Relaxed structures: Ru2B3

In Ru2B3, one Ru atom in 16 was replaced by In, Pb or Bi. All runs used one cell of 40 atoms, in which the atoms and the lattice relaxed.

Ru2B3 (P63/mmc), relaxed in SOGGA11 (VASP):
{"group": "P6_3/mmc", "cell": {"a": 2.924, "c": 12.726}, "sites": [["B", "2d", "1/3", "2/3", 0.75], ["B", "4f", "1/3", "2/3", 0.5313], ["Ru", "4f", "1/3", "2/3", 0.1395]]}

In substituting for Ru in Ru2B3 (P63/mmc), 1 in 16, relaxed in r2SCAN (our DFT code):
{"group": "P3m1", "cell": {"a": 5.851, "c": 12.885}, "sites": [["B", "1a", 0, 0, 0.0307], ["B", "1a", 0, 0, 0.2495], ["B", "1a", 0, 0, 0.4655], ["B", "1c", "2/3", "1/3", 0.5299], ["B", "1c", "2/3", "1/3", 0.7499], ["B", "1c", "2/3", "1/3", 0.9728], ["B", "3d", 0.002, 0.501, 0.2485], ["B", "3d", 0.1658, 0.3315, 0.9704], ["B", "3d", 0.1732, 0.3464, 0.5214], ["B", "3d", 0.1813, 0.3627, 0.7608], ["B", "3d", 0.5004, 0.0009, 0.0319], ["B", "3d", 0.5012, 0.0023, 0.4671], ["In", "1a", 0, 0, 0.6492], ["Ru", "1a", 0, 0, 0.8608], ["Ru", "1c", "2/3", "1/3", 0.141], ["Ru", "1c", "2/3", "1/3", 0.359], ["Ru", "3d", 0.1664, 0.3327, 0.1392], ["Ru", "3d", 0.167, 0.3339, 0.3568], ["Ru", "3d", 0.5006, 0.0011, 0.8623], ["Ru", "3d", 0.5012, 0.0024, 0.6388]]}

In substituting for Ru in Ru2B3 (P63/mmc), 1 in 16, relaxed in PBEsol (our DFT code):
{"group": "P3m1", "cell": {"a": 5.817, "c": 12.859}, "sites": [["B", "1a", 0, 0, 0.0309], ["B", "1a", 0, 0, 0.2496], ["B", "1a", 0, 0, 0.4653], ["B", "1c", "2/3", "1/3", 0.5302], ["B", "1c", "2/3", "1/3", 0.75], ["B", "1c", "2/3", "1/3", 0.9726], ["B", "3d", 0.0019, 0.5009, 0.2486], ["B", "3d", 0.1658, 0.3316, 0.9703], ["B", "3d", 0.173, 0.346, 0.522], ["B", "3d", 0.1813, 0.3626, 0.7599], ["B", "3d", 0.5004, 0.0008, 0.032], ["B", "3d", 0.5013, 0.0026, 0.4671], ["In", "1a", 0, 0, 0.6489], ["Ru", "1a", 0, 0, 0.8607], ["Ru", "1c", "2/3", "1/3", 0.1411], ["Ru", "1c", "2/3", "1/3", 0.3589], ["Ru", "3d", 0.1663, 0.3326, 0.1393], ["Ru", "3d", 0.1671, 0.3342, 0.3569], ["Ru", "3d", 0.5007, 0.0013, 0.8623], ["Ru", "3d", 0.5009, 0.0019, 0.6389]]}

In substituting for Ru in Ru2B3 (P63/mmc), 1 in 16, relaxed in SOGGA11 (VASP):
{"group": "P3m1", "cell": {"a": 5.892, "c": 12.856}, "sites": [["B", "1a", 0, 0, 0.0321], ["B", "1a", 0, 0, 0.2493], ["B", "1a", 0, 0, 0.4627], ["B", "1c", "2/3", "1/3", 0.5305], ["B", "1c", "2/3", "1/3", 0.7495], ["B", "1c", "2/3", "1/3", 0.9725], ["B", "3d", 0.0018, 0.5009, 0.2485], ["B", "3d", 0.1656, 0.3312, 0.9701], ["B", "3d", 0.1749, 0.3497, 0.5211], ["B", "3d", 0.1822, 0.3645, 0.7623], ["B", "3d", 0.5005, 0.001, 0.0327], ["B", "3d", 0.5015, 0.0031, 0.466], ["In", "1a", 0, 0, 0.6496], ["Ru", "1a", 0, 0, 0.8622], ["Ru", "1c", "2/3", "1/3", 0.1407], ["Ru", "1c", "2/3", "1/3", 0.3594], ["Ru", "3d", 0.1665, 0.3329, 0.1387], ["Ru", "3d", 0.1669, 0.3339, 0.3568], ["Ru", "3d", 0.5003, 0.0007, 0.8629], ["Ru", "3d", 0.5012, 0.0023, 0.6379]]}

In substituting for Ru in Ru2B3 (P63/mmc), 1 in 16, relaxed in HSE06 (our DFT code):
{"group": "P3m1", "cell": {"a": 5.814, "c": 12.829}, "sites": [["B", "1a", 0, 0, 0.0316], ["B", "1a", 0, 0, 0.2495], ["B", "1a", 0, 0, 0.4639], ["B", "1c", "2/3", "1/3", 0.5304], ["B", "1c", "2/3", "1/3", 0.7504], ["B", "1c", "2/3", "1/3", 0.9718], ["B", "3d", 0.0018, 0.5009, 0.2487], ["B", "3d", 0.1656, 0.3313, 0.9696], ["B", "3d", 0.1739, 0.3477, 0.5215], ["B", "3d", 0.1815, 0.363, 0.762], ["B", "3d", 0.5004, 0.0009, 0.0328], ["B", "3d", 0.5014, 0.0028, 0.4655], ["In", "1a", 0, 0, 0.6496], ["Ru", "1a", 0, 0, 0.8611], ["Ru", "1c", "2/3", "1/3", 0.1408], ["Ru", "1c", "2/3", "1/3", 0.3589], ["Ru", "3d", 0.1664, 0.3329, 0.1391], ["Ru", "3d", 0.1668, 0.3336, 0.3569], ["Ru", "3d", 0.5005, 0.0009, 0.8627], ["Ru", "3d", 0.5014, 0.0029, 0.6385]]}

Pb substituting for Ru in Ru2B3 (P63/mmc), 1 in 16, relaxed in r2SCAN (our DFT code):
{"group": "P3m1", "cell": {"a": 5.879, "c": 12.888}, "sites": [["B", "1a", 0, 0, 0.0314], ["B", "1a", 0, 0, 0.2498], ["B", "1a", 0, 0, 0.4632], ["B", "1c", "2/3", "1/3", 0.5295], ["B", "1c", "2/3", "1/3", 0.7501], ["B", "1c", "2/3", "1/3", 0.9733], ["B", "3d", 0.0016, 0.5008, 0.2482], ["B", "3d", 0.1657, 0.3314, 0.971], ["B", "3d", 0.1759, 0.3518, 0.5202], ["B", "3d", 0.1864, 0.3729, 0.7616], ["B", "3d", 0.5007, 0.0014, 0.0325], ["B", "3d", 0.5018, 0.0036, 0.4666], ["Pb", "1a", 0, 0, 0.6501], ["Ru", "1a", 0, 0, 0.8621], ["Ru", "1c", "2/3", "1/3", 0.1411], ["Ru", "1c", "2/3", "1/3", 0.3588], ["Ru", "3d", 0.1661, 0.3323, 0.1391], ["Ru", "3d", 0.1676, 0.3352, 0.3563], ["Ru", "3d", 0.5005, 0.001, 0.6385], ["Ru", "3d", 0.5008, 0.0016, 0.8629]]}

Pb substituting for Ru in Ru2B3 (P63/mmc), 1 in 16, relaxed in PBEsol (our DFT code):
{"group": "P3m1", "cell": {"a": 5.842, "c": 12.87}, "sites": [["B", "1a", 0, 0, 0.0315], ["B", "1a", 0, 0, 0.2498], ["B", "1a", 0, 0, 0.4632], ["B", "1c", "2/3", "1/3", 0.5297], ["B", "1c", "2/3", "1/3", 0.7502], ["B", "1c", "2/3", "1/3", 0.9732], ["B", "3d", 0.0015, 0.5008, 0.2482], ["B", "3d", 0.1657, 0.3315, 0.9709], ["B", "3d", 0.1755, 0.351, 0.5205], ["B", "3d", 0.1862, 0.3724, 0.7611], ["B", "3d", 0.5006, 0.0012, 0.0325], ["B", "3d", 0.502, 0.0039, 0.4665], ["Pb", "1a", 0, 0, 0.6501], ["Ru", "1a", 0, 0, 0.8622], ["Ru", "1c", "2/3", "1/3", 0.1412], ["Ru", "1c", "2/3", "1/3", 0.3586], ["Ru", "3d", 0.1661, 0.3321, 0.1393], ["Ru", "3d", 0.1677, 0.3355, 0.3563], ["Ru", "3d", 0.5002, 0.0004, 0.6386], ["Ru", "3d", 0.5009, 0.0018, 0.8629]]}

Pb substituting for Ru in Ru2B3 (P63/mmc), 1 in 16, relaxed in SOGGA11 (VASP):
{"group": "P3m1", "cell": {"a": 5.922, "c": 12.844}, "sites": [["B", "1a", 0, 0, 0.0326], ["B", "1a", 0, 0, 0.2497], ["B", "1a", 0, 0, 0.4598], ["B", "1c", "2/3", "1/3", 0.5302], ["B", "1c", "2/3", "1/3", 0.7502], ["B", "1c", "2/3", "1/3", 0.9727], ["B", "3d", 0.0013, 0.5006, 0.2483], ["B", "3d", 0.1656, 0.3312, 0.9704], ["B", "3d", 0.1783, 0.3567, 0.5206], ["B", "3d", 0.1864, 0.3729, 0.7628], ["B", "3d", 0.5008, 0.0016, 0.0333], ["B", "3d", 0.5023, 0.0046, 0.4656], ["Pb", "1a", 0, 0, 0.6498], ["Ru", "1a", 0, 0, 0.8632], ["Ru", "1c", "2/3", "1/3", 0.1408], ["Ru", "1c", "2/3", "1/3", 0.3593], ["Ru", "3d", 0.1663, 0.3325, 0.1386], ["Ru", "3d", 0.1675, 0.335, 0.3567], ["Ru", "3d", 0.5005, 0.001, 0.8632], ["Ru", "3d", 0.5005, 0.001, 0.6377]]}

Pb substituting for Ru in Ru2B3 (P63/mmc), 1 in 16, relaxed in HSE06 (our DFT code):
{"group": "P3m1", "cell": {"a": 5.849, "c": 12.805}, "sites": [["B", "1a", 0, 0, 0.0321], ["B", "1a", 0, 0, 0.2496], ["B", "1a", 0, 0, 0.4613], ["B", "1c", "2/3", "1/3", 0.5302], ["B", "1c", "2/3", "1/3", 0.7508], ["B", "1c", "2/3", "1/3", 0.9723], ["B", "3d", 0.0015, 0.5007, 0.2482], ["B", "3d", 0.1655, 0.3311, 0.9699], ["B", "3d", 0.1776, 0.3553, 0.5214], ["B", "3d", 0.1871, 0.3742, 0.7621], ["B", "3d", 0.5008, 0.0016, 0.0335], ["B", "3d", 0.5023, 0.0045, 0.4651], ["Pb", "1a", 0, 0, 0.6501], ["Ru", "1a", 0, 0, 0.8613], ["Ru", "1c", "2/3", "1/3", 0.141], ["Ru", "1c", "2/3", "1/3", 0.3588], ["Ru", "3d", 0.1663, 0.3326, 0.1391], ["Ru", "3d", 0.1671, 0.3342, 0.3569], ["Ru", "3d", 0.5006, 0.0012, 0.863], ["Ru", "3d", 0.5011, 0.0023, 0.6383]]}

Bi substituting for Ru in Ru2B3 (P63/mmc), 1 in 16, relaxed in r2SCAN (our DFT code):
{"group": "P3m1", "cell": {"a": 5.877, "c": 12.958}, "sites": [["B", "1a", 0, 0, 0.0333], ["B", "1a", 0, 0, 0.2492], ["B", "1a", 0, 0, 0.4613], ["B", "1c", "2/3", "1/3", 0.5292], ["B", "1c", "2/3", "1/3", 0.7485], ["B", "1c", "2/3", "1/3", 0.9738], ["B", "3d", 0.0011, 0.5006, 0.2478], ["B", "3d", 0.1656, 0.3313, 0.9722], ["B", "3d", 0.1758, 0.3517, 0.5183], ["B", "3d", 0.1861, 0.3721, 0.7634], ["B", "3d", 0.5004, 0.0007, 0.0325], ["B", "3d", 0.5019, 0.0038, 0.466], ["Bi", "1a", 0, 0, 0.6509], ["Ru", "1a", 0, 0, 0.8672], ["Ru", "1c", "2/3", "1/3", 0.1411], ["Ru", "1c", "2/3", "1/3", 0.3584], ["Ru", "3d", 0.0014, 0.5007, 0.6374], ["Ru", "3d", 0.1662, 0.3323, 0.1394], ["Ru", "3d", 0.1679, 0.3359, 0.3552], ["Ru", "3d", 0.5008, 0.0017, 0.8635]]}

Bi substituting for Ru in Ru2B3 (P63/mmc), 1 in 16, relaxed in PBEsol (our DFT code):
{"group": "P3m1", "cell": {"a": 5.84, "c": 12.943}, "sites": [["B", "1a", 0, 0, 0.0334], ["B", "1a", 0, 0, 0.2491], ["B", "1a", 0, 0, 0.4613], ["B", "1c", "2/3", "1/3", 0.5293], ["B", "1c", "2/3", "1/3", 0.7484], ["B", "1c", "2/3", "1/3", 0.9737], ["B", "3d", 0.0011, 0.5006, 0.2478], ["B", "3d", 0.1657, 0.3313, 0.9721], ["B", "3d", 0.1754, 0.3507, 0.5186], ["B", "3d", 0.1864, 0.3729, 0.7627], ["B", "3d", 0.5003, 0.0006, 0.0326], ["B", "3d", 0.5021, 0.0041, 0.4659], ["Bi", "1a", 0, 0, 0.6513], ["Ru", "1a", 0, 0, 0.8671], ["Ru", "1c", "2/3", "1/3", 0.1412], ["Ru", "1c", "2/3", "1/3", 0.3581], ["Ru", "3d", 0.0017, 0.5009, 0.6374], ["Ru", "3d", 0.1661, 0.3322, 0.1396], ["Ru", "3d", 0.168, 0.336, 0.3552], ["Ru", "3d", 0.5009, 0.0019, 0.8637]]}

Bi substituting for Ru in Ru2B3 (P63/mmc), 1 in 16, relaxed in SOGGA11 (VASP):
{"group": "P3m1", "cell": {"a": 5.919, "c": 12.918}, "sites": [["B", "1a", 0, 0, 0.0349], ["B", "1a", 0, 0, 0.2489], ["B", "1a", 0, 0, 0.4581], ["B", "1c", "2/3", "1/3", 0.5297], ["B", "1c", "2/3", "1/3", 0.7485], ["B", "1c", "2/3", "1/3", 0.9731], ["B", "3d", 0.0009, 0.5004, 0.2479], ["B", "3d", 0.1655, 0.331, 0.9718], ["B", "3d", 0.1781, 0.3562, 0.5187], ["B", "3d", 0.1859, 0.3718, 0.7648], ["B", "3d", 0.5004, 0.0009, 0.0332], ["B", "3d", 0.5023, 0.0046, 0.4648], ["Bi", "1a", 0, 0, 0.6514], ["Ru", "1a", 0, 0, 0.869], ["Ru", "1c", "2/3", "1/3", 0.1407], ["Ru", "1c", "2/3", "1/3", 0.3588], ["Ru", "3d", 0.0012, 0.5006, 0.636], ["Ru", "3d", 0.1663, 0.3327, 0.1391], ["Ru", "3d", 0.1678, 0.3355, 0.3556], ["Ru", "3d", 0.5005, 0.0009, 0.8638]]}
